Relaxed structures: Pt2Si3

Hydrostatic pressure was applied to Pt2Si3. The atoms and the lattice relaxed at each pressure.

Pt2Si3 (P63/mmc), relaxed in AM05 (Quantum ESPRESSO):
{"group": "P6_3/mmc", "cell": {"a": 3.895, "c": 11.957}, "sites": [["Pt", "4f", "1/3", "2/3", 0.1376], ["Si", "2b", 0, 0, 0.25], ["Si", "4f", "1/3", "2/3", 0.5652]]}

Pt2Si3 (P63/mmc), at 4 GPa, relaxed in r2SCAN (VASP):
{"group": "P6_3/mmc", "cell": {"a": 3.879, "c": 11.953}, "sites": [["Pt", "4f", "1/3", "2/3", 0.1373], ["Si", "2b", 0, 0, 0.25], ["Si", "4f", "1/3", "2/3", 0.5642]]}

Pt2Si3 (P63/mmc), at 4 GPa, relaxed in PBEsol (VASP):
{"group": "P6_3/mmc", "cell": {"a": 3.873, "c": 11.907}, "sites": [["Pt", "4f", "1/3", "2/3", 0.1377], ["Si", "2b", 0, 0, 0.25], ["Si", "4f", "1/3", "2/3", 0.5651]]}

Pt2Si3 (P63/mmc), at 4 GPa, relaxed in AM05 (Quantum ESPRESSO):
{"group": "P6_3/mmc", "cell": {"a": 3.866, "c": 11.892}, "sites": [["Pt", "4f", "1/3", "2/3", 0.1378], ["Si", "2b", 0, 0, 0.25], ["Si", "4f", "1/3", "2/3", 0.565]]}

Pt2Si3 (P63/mmc), at 4 GPa, relaxed in LAK (VASP):
{"group": "P6_3/mmc", "cell": {"a": 3.893, "c": 11.984}, "sites": [["Pt", "4f", "1/3", "2/3", 0.1364], ["Si", "2b", 0, 0, 0.25], ["Si", "4f", "1/3", "2/3", 0.564]]}

Pt2Si3 (P63/mmc), at 4 GPa, relaxed in LDA (SIESTA):
{"group": "P6_3/mmc", "cell": {"a": 3.854, "c": 11.861}, "sites": [["Pt", "4f", "1/3", "2/3", 0.1377], ["Si", "2b", 0, 0, 0.25], ["Si", "4f", "1/3", "2/3", 0.5652]]}

Pt2Si3 (P63/mmc), at 8 GPa, relaxed in r2SCAN (VASP):
{"group": "P6_3/mmc", "cell": {"a": 3.852, "c": 11.892}, "sites": [["Pt", "4f", "1/3", "2/3", 0.1375], ["Si", "2b", 0, 0, 0.25], ["Si", "4f", "1/3", "2/3", 0.564]]}

Pt2Si3 (P63/mmc), at 8 GPa, relaxed in PBEsol (VASP):
{"group": "P6_3/mmc", "cell": {"a": 3.846, "c": 11.848}, "sites": [["Pt", "4f", "1/3", "2/3", 0.1379], ["Si", "2b", 0, 0, 0.25], ["Si", "4f", "1/3", "2/3", 0.5648]]}

Pt2Si3 (P63/mmc), at 8 GPa, relaxed in AM05 (Quantum ESPRESSO):
{"group": "P6_3/mmc", "cell": {"a": 3.838, "c": 11.833}, "sites": [["Pt", "4f", "1/3", "2/3", 0.138], ["Si", "2b", 0, 0, 0.25], ["Si", "4f", "1/3", "2/3", 0.5647]]}

Pt2Si3 (P63/mmc), at 8 GPa, relaxed in LAK (VASP):
{"group": "P6_3/mmc", "cell": {"a": 3.864, "c": 11.916}, "sites": [["Pt", "4f", "1/3", "2/3", 0.1367], ["Si", "2b", 0, 0, 0.25], ["Si", "4f", "1/3", "2/3", 0.5638]]}

Pt2Si3 (P63/mmc), at 8 GPa, relaxed in LDA (SIESTA):
{"group": "P6_3/mmc", "cell": {"a": 3.826, "c": 11.804}, "sites": [["Pt", "4f", "1/3", "2/3", 0.1379], ["Si", "2b", 0, 0, 0.25], ["Si", "4f", "1/3", "2/3", 0.5649]]}

Pt2Si3 (P63/mmc), at 12 GPa, relaxed in r2SCAN (VASP):
{"group": "P6_3/mmc", "cell": {"a": 3.827, "c": 11.838}, "sites": [["Pt", "4f", "1/3", "2/3", 0.1377], ["Si", "2b", 0, 0, 0.25], ["Si", "4f", "1/3", "2/3", 0.5638]]}

Pt2Si3 (P63/mmc), at 12 GPa, relaxed in PBEsol (VASP):
{"group": "P6_3/mmc", "cell": {"a": 3.821, "c": 11.795}, "sites": [["Pt", "4f", "1/3", "2/3", 0.138], ["Si", "2b", 0, 0, 0.25], ["Si", "4f", "1/3", "2/3", 0.5645]]}

Pt2Si3 (P63/mmc), at 12 GPa, relaxed in AM05 (Quantum ESPRESSO):
{"group": "P6_3/mmc", "cell": {"a": 3.813, "c": 11.781}, "sites": [["Pt", "4f", "1/3", "2/3", 0.1382], ["Si", "2b", 0, 0, 0.25], ["Si", "4f", "1/3", "2/3", 0.5644]]}

Pt2Si3 (P63/mmc), at 12 GPa, relaxed in LAK (VASP):
{"group": "P6_3/mmc", "cell": {"a": 3.839, "c": 11.855}, "sites": [["Pt", "4f", "1/3", "2/3", 0.1369], ["Si", "2b", 0, 0, 0.25], ["Si", "4f", "1/3", "2/3", 0.5637]]}

Pt2Si3 (P63/mmc), at 12 GPa, relaxed in LDA (SIESTA):
{"group": "P6_3/mmc", "cell": {"a": 3.8, "c": 11.75}, "sites": [["Pt", "4f", "1/3", "2/3", 0.1381], ["Si", "2b", 0, 0, 0.25], ["Si", "4f", "1/3", "2/3", 0.5646]]}
